Relaxed structures: SrCd

In SrCd, a fraction x of the Cd atoms was replaced by Hg. Every composition used one cell of 4 atoms with 2 of these sites, and the atoms and the lattice relaxed.

SrCd (Pm-3m), relaxed in LDA (Quantum ESPRESSO):
{"group": "Pm-3m", "cell": {"a": 3.88}, "sites": [["Cd", "1a", 0, 0, 0], ["Sr", "1b", 0.5, 0.5, 0.5]]}

SrCd (Pm-3m), relaxed in SCAN (GPAW):
{"group": "Pm-3m", "cell": {"a": 4.014}, "sites": [["Cd", "1a", 0, 0, 0], ["Sr", "1b", 0.5, 0.5, 0.5]]}

Sr2CdHg (Fm-3m), relaxed in PBE (VASP):
{"group": "Fm-3m", "cell": {"a": 8.086}, "sites": [["Cd", "4b", 0, 0, 0.5], ["Hg", "4a", 0, 0, 0], ["Sr", "8c", 0.25, 0.25, 0.25]]}

Sr2CdHg (Fm-3m), relaxed in LDA (Quantum ESPRESSO):
{"group": "Fm-3m", "cell": {"a": 7.73}, "sites": [["Cd", "4b", 0, 0, 0.5], ["Hg", "4a", 0, 0, 0], ["Sr", "8c", 0.25, 0.25, 0.25]]}

Sr2CdHg (Fm-3m), relaxed in SCAN (GPAW):
{"group": "Fm-3m", "cell": {"a": 7.948}, "sites": [["Cd", "4b", 0, 0, 0.5], ["Hg", "4a", 0, 0, 0], ["Sr", "8c", 0.25, 0.25, 0.25]]}

SrHg (Pm-3m), relaxed in LDA (Quantum ESPRESSO):
{"group": "Pm-3m", "cell": {"a": 3.851}, "sites": [["Hg", "1a", 0, 0, 0], ["Sr", "1b", 0.5, 0.5, 0.5]]}
